Crystal record: HfMoO5 (Pm)

HfMoO5 was derived from TiMoO5 (Pm; itself made from Ta2O5 by substitution) by replacing Ti by Hf.

Method
The geometry is from PBE (VASP, 520 eV cutoff) under symmetry constraints. Single-point runs followed with r2SCAN (VASP). Values from the machine-learned potential CHGNet 0.3.0 follow a separate relaxation.

Computing times, on virtual CPUs of a shared server
Method | k-points | One run
PBE (VASP) | 11×11×6 | 2.9 min on 2 CPUs
r2SCAN (VASP) | 11×11×6 | 3.4 min on 6 CPUs
CHGNet 0.3.0 | n/a | under 1 s on 1 CPU
One run is the wall time to compute the 7-atom cell from scratch, at fixed geometry with those k-points, plus any analysis of its bands, orbitals and charges, which differs between methods.

A machine-learned potential finds that this structure, once disturbed, distorts and gains at least 16 meV per atom.

Structure
The crystal is monoclinic, Pm (No. 6), with a = 3.964 Å, b = 3.796 Å, c = 6.563 Å, β = 99.3°. Its sites are O 1b (0.814, 1/2, 0.204), 1b (0.267, 1/2, 0.731), 1a (0.306, 0, 0.162), 1a (0.747, 0, 0.907), 1a (0.900, 0, 0.487); Hf 1a (0.198, 0, 0.793); Mo 1a (0.768, 0, 0.216). Hf has 6 O at 1.97 to 2.39 Å; Mo has 6 O at 1.77 to 2.22 Å.

Properties
Property | PBE | CHGNet 0.3.0 | r2SCAN
Band gap (eV) | 0.61 | n/a | 0.81
Formation energy (eV/atom) | −2.532 | n/a | n/a
Volume per atom (Å³) | 13.92 | 14.16 | n/a
Harmonic-mean hole mass (m_e) | 2.03 | n/a | 2.02

In PBE the gap is indirect; the valence edge is mainly O p; the conduction edge is mainly Mo d and O p. Local-orbital optB88-vdW in the program SIESTA disagrees on the band gap, giving 0.35 eV.

Stability
At 0 K, CHGNet 0.3.0 finds it unstable, with imaginary vibration at the zone centre (down to 172i cm⁻¹).